Relaxed structures: TiMo2ReTe8

In TiMo2ReTe8, every Te atom was replaced by S or Se. Each began in the structure of TiMo2ReTe8, and the atoms and the lattice relaxed within its symmetry.

TiMo2ReTe8 (P-6m2), unstable to distortion according to a learned potential, relaxed in LDA (GPAW):
{"group": "P-6m2", "cell": {"a": 3.52, "c": 26.867}, "sites": [["Mo", "2h", "1/3", "2/3", 0.2481], ["Re", "1e", "2/3", "1/3", 0], ["Te", "2h", "1/3", "2/3", 0.0634], ["Te", "2h", "1/3", "2/3", 0.433], ["Te", "2i", "2/3", "1/3", 0.1825], ["Te", "2i", "2/3", "1/3", 0.3143], ["Ti", "1f", "2/3", "1/3", 0.5]]}

TiMo2ReS8 (P-6m2), unstable to distortion according to a learned potential, relaxed in rev-vdW-DF2 (VASP):
{"group": "P-6m2", "cell": {"a": 3.219, "c": 24.153}, "sites": [["Mo", "2h", "1/3", "2/3", 0.2486], ["Re", "1e", "2/3", "1/3", 0], ["S", "2h", "1/3", "2/3", 0.0625], ["S", "2h", "1/3", "2/3", 0.4365], ["S", "2i", "2/3", "1/3", 0.1844], ["S", "2i", "2/3", "1/3", 0.313], ["Ti", "1f", "2/3", "1/3", 0.5]]}

TiMo2ReS8 (P-6m2), unstable to distortion according to a learned potential, relaxed in LDA (GPAW):
{"group": "P-6m2", "cell": {"a": 3.161, "c": 23.528}, "sites": [["Mo", "2h", "1/3", "2/3", 0.2488], ["Re", "1e", "2/3", "1/3", 0], ["S", "2h", "1/3", "2/3", 0.0638], ["S", "2h", "1/3", "2/3", 0.4353], ["S", "2i", "2/3", "1/3", 0.1836], ["S", "2i", "2/3", "1/3", 0.3144], ["Ti", "1f", "2/3", "1/3", 0.5]]}
